Relaxed structures: BaSnF6

In BaSnF6, one Sn atom in 4 was replaced by In or Bi. All runs used one cell of 32 atoms, in which the atoms and the lattice relaxed.

BaSnF6 (R-3), relaxed in PBEsol (VASP):
{"group": "R-3", "cell": {"a": 6.192, "c": 15.856}, "sites": [["Ba", "3b", 0, 0, 0.5], ["F", "18f", 0.0476, 0.4391, 0.7391], ["Sn", "3a", 0, 0, 0]]}

In substituting for Sn in BaSnF6 (R-3), 1 in 4, spin-polarized, relaxed in PBEsol (VASP):
{"group": "R-3", "cell": {"a": 12.45, "c": 15.869}, "sites": [["Ba", "3b", 0, 0, 0.5], ["Ba", "9d", 0, 0.5, 0.5], ["F", "18f", 0.0221, 0.7214, 0.2622], ["F", "18f", 0.0246, 0.2226, 0.26], ["F", "18f", 0.0296, 0.1481, 0.9254], ["F", "18f", 0.0572, 0.8671, 0.406], ["In", "3a", 0, 0, 0], ["Sn", "9e", 0, 0.5, 0]]}

Bi substituting for Sn in BaSnF6 (R-3), 1 in 4, spin-polarized, relaxed in PBEsol (VASP):
{"group": "R-3", "cell": {"a": 12.642, "c": 15.951}, "sites": [["Ba", "3b", 0, 0, 0.5], ["Ba", "9d", 0, 0.5, 0.5], ["Bi", "3a", 0, 0, 0], ["F", "18f", 0.0174, 0.7298, 0.2661], ["F", "18f", 0.0208, 0.147, 0.9224], ["F", "18f", 0.0259, 0.2332, 0.2582], ["F", "18f", 0.0715, 0.882, 0.4067], ["Sn", "9e", 0, 0.5, 0]]}
